Relaxed structures: VTe2

In VTe2 at 0.5 GPa, every Te atom was replaced by S or Se. Each began in the structure of VTe2, and the atoms and the lattice relaxed at 0.5 GPa within its symmetry.

VTe2 (R3m), at 0.5 GPa, spin-polarized, relaxed in r2SCAN+D3(BJ) (VASP):
{"group": "R3m", "cell": {"a": 3.609, "c": 20.21}, "sites": [["Te", "3a", 0, 0, 0.5814], ["Te", "3a", 0, 0, 0.7516], ["V", "3a", 0, 0, 0.0001]]}

VS2 (R3m), at 0.5 GPa, spin-polarized, relaxed in r2SCAN+D3(BJ) (VASP):
{"group": "R3m", "cell": {"a": 3.164, "c": 17.791}, "sites": [["S", "3a", 0, 0, 0.5835], ["S", "3a", 0, 0, 0.7495], ["V", "3a", 0, 0, 0]]}

VS2 (R3m), at 0.5 GPa, spin-polarized, relaxed in rev-vdW-DF2 (VASP):
{"group": "R3m", "cell": {"a": 3.154, "c": 17.382}, "sites": [["S", "3a", 0, 0, 0.5814], ["S", "3a", 0, 0, 0.7516], ["V", "3a", 0, 0, 0.0001]]}

VSe2 (R3m), at 0.5 GPa, spin-polarized, relaxed in r2SCAN+D3(BJ) (VASP):
{"group": "R3m", "cell": {"a": 3.324, "c": 18.842}, "sites": [["Se", "3a", 0, 0, 0.5827], ["Se", "3a", 0, 0, 0.7504], ["V", "3a", 0, 0, 0]]}

VSe2 (R3m), at 0.5 GPa, spin-polarized, relaxed in rev-vdW-DF2 (VASP):
{"group": "R3m", "cell": {"a": 3.319, "c": 18.45}, "sites": [["Se", "3a", 0, 0, 0.5805], ["Se", "3a", 0, 0, 0.7525], ["V", "3a", 0, 0, 0.0001]]}
